Relaxed structures: LaSbTe

One point defect at a time was put into LaSbTe: Te vacancy; Sb-on-Te antisite; La vacancy. The perfect cell has 24 atoms. Its lattice was held, and the atoms relaxed.

LaSbTe (P4/nmm), relaxed in PBEsol (VASP):
{"group": "P4/nmm", "origin": 2, "cell": {"a": 4.362, "c": 9.477}, "sites": [["La", "2c", 0.25, 0.25, 0.2777], ["Sb", "2a", 0.25, 0.75, 0], ["Te", "2c", 0.25, 0.25, 0.6281]]}

A neutral Te vacancy in LaSbTe (P4/nmm), 24-atom cell, relaxed in PBEsol (VASP):
{"group": "I4mm", "cell": {"a": 8.723, "c": 18.955}, "sites": [["La", "2a", 0, 0, 0.1124], ["La", "2a", 0, 0, 0.6185], ["La", "4b", 0, 0.5, 0.1139], ["La", "8c", 0.2429, 0.2429, 0.8855], ["Sb", "8d", 0, 0.2474, 0.2519], ["Sb", "8d", 0, 0.249, 0.7505], ["Te", "2a", 0, 0, 0.9363], ["Te", "4b", 0, 0.5, 0.436], ["Te", "8c", 0.2452, 0.2452, 0.5613]]}

A neutral Sb-on-Te antisite in LaSbTe (P4/nmm), 24-atom cell, relaxed in PBEsol (VASP):
{"group": "I4mm", "cell": {"a": 8.723, "c": 18.955}, "sites": [["La", "2a", 0, 0, 0.1116], ["La", "2a", 0, 0, 0.6117], ["La", "4b", 0, 0.5, 0.1114], ["La", "8c", 0.2492, 0.2492, 0.889], ["Sb", "2a", 0, 0, 0.428], ["Sb", "8d", 0, 0.2491, 0.7496], ["Sb", "8d", 0, 0.2494, 0.2508], ["Te", "2a", 0, 0, 0.938], ["Te", "4b", 0, 0.5, 0.436], ["Te", "8c", 0.2485, 0.2485, 0.5646]]}

A neutral La vacancy in LaSbTe (P4/nmm), 24-atom cell, relaxed in PBEsol (VASP):
23
Lattice="0 8.7234 0 -8.7234 0 0 4.3617 4.3617 9.4775" pbc="T T T"
Sb -6.532 2.243 0.034
Sb -2.208 2.243 0.034
Sb -0.008 8.642 0.02
La -6.553 4.39 2.661
La -2.187 4.39 2.661
La -6.546 8.748 2.673
La -2.194 8.748 2.673
Te -0.008 2.201 3.446
Te -4.37 2.204 3.499
Te -4.37 6.562 3.461
Te -0.008 6.564 3.501
Te -2.168 4.319 5.987
Te 2.151 4.319 5.987
Te -2.162 8.73 6.005
Te 2.146 8.73 6.005
La -4.37 6.518 6.803
La -0.008 6.511 6.812
La -4.37 10.878 6.815
Sb -0.008 8.641 9.433
Sb -0.008 12.993 9.411
Sb 4.353 8.648 9.467
Sb -2.2 10.982 9.472
Sb 2.184 10.982 9.472
